Relaxed structures: Mg4Pt2Ag

One point defect at a time was put into Mg4Pt2Ag: Ag vacancy; Ag interstitial; H interstitial. The perfect cell has 28 atoms. Its lattice was held, and the atoms relaxed.

A neutral Ag vacancy in Mg4Pt2Ag (R-3m), 28-atom cell, relaxed in r2SCAN:
{"group": "R-3m", "cell": {"a": 9.02, "c": 21.453}, "sites": [["Ag", "9e", 0, 0.5, 0], ["Mg", "6c", 0, 0, 0.1269], ["Mg", "6c", 0, 0, 0.3844], ["Mg", "18h", 0.0068, 0.5034, 0.8698], ["Mg", "18h", 0.0115, 0.5057, 0.6182], ["Pt", "6c", 0, 0, 0.2557], ["Pt", "18h", 0.0049, 0.5025, 0.2535]]}

A neutral Ag vacancy in Mg4Pt2Ag (R-3m), 28-atom cell, relaxed in PBEsol:
{"group": "R-3m", "cell": {"a": 8.997, "c": 21.353}, "sites": [["Ag", "9e", 0, 0.5, 0], ["Mg", "6c", 0, 0, 0.1268], ["Mg", "6c", 0, 0, 0.3846], ["Mg", "18h", 0.0066, 0.5033, 0.8698], ["Mg", "18h", 0.0112, 0.5056, 0.618], ["Pt", "6c", 0, 0, 0.2562], ["Pt", "18h", 0.0055, 0.5027, 0.2539]]}

A neutral Ag interstitial in Mg4Pt2Ag (R-3m), 28-atom cell, relaxed in r2SCAN:
{"group": "R-3m", "cell": {"a": 9.02, "c": 21.453}, "sites": [["Ag", "3a", 0, 0, 0], ["Ag", "3b", 0, 0, 0.5], ["Ag", "9d", 0, 0.5, 0.5], ["Mg", "6c", 0, 0, 0.1245], ["Mg", "6c", 0, 0, 0.3715], ["Mg", "18h", 0.0027, 0.5014, 0.1158], ["Mg", "18h", 0.0114, 0.5057, 0.3701], ["Pt", "6c", 0, 0, 0.2473], ["Pt", "18h", 0.006, 0.503, 0.754]]}

A neutral Ag interstitial in Mg4Pt2Ag (R-3m), 28-atom cell, relaxed in PBEsol:
{"group": "R-3m", "cell": {"a": 8.997, "c": 21.353}, "sites": [["Ag", "3a", 0, 0, 0], ["Ag", "3b", 0, 0, 0.5], ["Ag", "9d", 0, 0.5, 0.5], ["Mg", "6c", 0, 0, 0.1246], ["Mg", "6c", 0, 0, 0.3716], ["Mg", "18h", 0.0027, 0.5014, 0.1155], ["Mg", "18h", 0.0112, 0.5056, 0.37], ["Pt", "6c", 0, 0, 0.2471], ["Pt", "18h", 0.0067, 0.5034, 0.7545]]}

A neutral H interstitial in Mg4Pt2Ag (R-3m), 28-atom cell, relaxed in r2SCAN:
29
Lattice="0 -5.2078 -7.1511 -4.5101 2.6039 -7.1511 4.5101 2.6039 -7.1511" pbc="T T T"
Mg -0.038 -0.027 -18.669
Pt -0.021 -0.011 -15.999
Mg -2.273 -1.323 -15.445
Mg 2.204 -1.324 -15.368
Mg -0.046 2.584 -15.397
Ag 2.232 1.302 -14.316
Mg -0.036 -0.005 -13.232
Pt -2.278 -1.316 -12.644
Pt 2.226 -1.311 -12.633
Pt -0.042 2.587 -12.646
Mg 0.019 -2.586 -11.562
Mg -2.262 1.305 -11.528
Mg 2.207 1.293 -11.518
Mg -2.346 -1.27 -9.986
Mg 2.26 -1.292 -9.974
Mg -0.018 2.601 -9.974
H -1.102 -3.233 -9.899
Pt -0.017 -2.607 -8.842
Pt -2.297 1.285 -8.846
Pt 2.229 1.3 -8.848
Mg -0.034 0.006 -8.294
Ag 2.159 -1.35 -7.207
Ag -0.048 2.583 -7.176
Ag 4.493 2.594 -7.165
Mg 2.227 1.284 -6.081
Mg -0.032 -2.615 -6.02
Mg -2.289 1.29 -6.042
Pt -0.03 -0.002 -5.493
Mg -0.024 -0.084 -2.835

A neutral H interstitial in Mg4Pt2Ag (R-3m), 28-atom cell, relaxed in PBEsol:
29
Lattice="0 -5.1945 -7.1176 -4.4985 2.5972 -7.1176 4.4985 2.5972 -7.1176" pbc="T T T"
Mg -0.036 -0.025 -18.58
Pt -0.022 -0.011 -15.911
Mg -2.269 -1.319 -15.381
Mg 2.197 -1.322 -15.296
Mg -0.046 2.578 -15.333
Ag 2.226 1.3 -14.249
Mg -0.035 -0.004 -13.163
Pt -2.272 -1.311 -12.601
Pt 2.223 -1.307 -12.584
Pt -0.039 2.582 -12.598
Mg 0.023 -2.577 -11.508
Mg -2.255 1.302 -11.473
Mg 2.203 1.291 -11.463
H -1.112 -3.232 -9.858
Mg -2.338 -1.266 -9.94
Mg 2.254 -1.289 -9.927
Mg -0.017 2.595 -9.928
Pt -0.023 -2.603 -8.791
Pt -2.291 1.282 -8.789
Pt 2.222 1.296 -8.793
Mg -0.034 0.004 -8.263
Ag 2.156 -1.346 -7.171
Ag -0.05 2.576 -7.143
Ag 4.482 2.587 -7.131
Mg -0.031 -2.608 -5.986
Mg -2.281 1.287 -6.004
Mg 2.222 1.282 -6.045
Pt -0.029 -0.003 -5.483
Mg -0.023 -0.082 -2.822
